Crystal record: ZnCd3Hg4Te8 (Cm)

ZnCd3Hg4Te8 was built from CdTe (P63mc) by making a 2 + 2 superlattice of Cd and Hg (0001) planes, then replacing 25% of the Cd by Zn in an ordered pattern.

The geometry is from PBEsol (Quantum ESPRESSO, 45 Ry cutoff) under symmetry constraints. Single-point runs followed with the hybrid HSE06 (VASP). Values from the machine-learned potential PET-OMAD-S follow a separate relaxation.

Computing times, on virtual CPUs of a shared Intel Xeon server
Method | k-points | One run
PBEsol (Quantum ESPRESSO) | 6×6×6 | 9.7 min on 16 CPUs
HSE06 (VASP) | 3×3×3 | not given
PET-OMAD-S | n/a | under 1 s on 1 CPU
One run is the wall time to compute the 16-atom cell from scratch, at fixed geometry with those k-points, plus any analysis of its bands, orbitals and charges, which differs between methods.

Spin-orbit coupling is left out of the properties listed below, though the crystal holds Hg and Te.

Property | PBEsol | HSE06 | PET-OMAD-S
Band gap (eV) | 0.00 | 0.67 | n/a
Formation energy (eV/atom) | −0.234 | n/a | −0.252
Volume per atom (Å³) | 33.73 | n/a | 33.61
Bulk modulus (GPa) | n/a | n/a | 41

It has no band gap in PBEsol.

At 0 K, PET-OMAD-S finds no imaginary vibration in a supercell of 64 atoms.

The crystal is monoclinic (Cm). Its primitive cell in extended XYZ format, in Å:
16
Lattice="-4.5612 0 0 0 7.9006 0.0001 2.2806 -3.9504 -14.9772" pbc="T T T"
Hg 0 5.258 -7.551
Hg -2.281 1.324 -7.419
Hg -2.281 6.541 -3.635
Hg 0 2.683 -3.714
Zn 0 5.258 -0.007
Cd -2.281 1.31 -0.022
Cd -2.281 -1.286 -11.284
Cd 0 2.602 -11.289
Te 0 -2.64 -12.183
Te -2.281 1.323 -12.327
Te 0 5.295 -4.715
Te -2.281 1.299 -4.613
Te -2.281 -1.289 -8.471
Te 0 2.606 -8.467
Te -2.281 6.47 -0.813
Te 0 2.745 -0.883

Zn has 4 Te at 2.66 to 2.71 Å; Cd has 4 Te at 2.80 to 2.85 Å; Hg has 4 Te at 2.80 to 2.84 Å.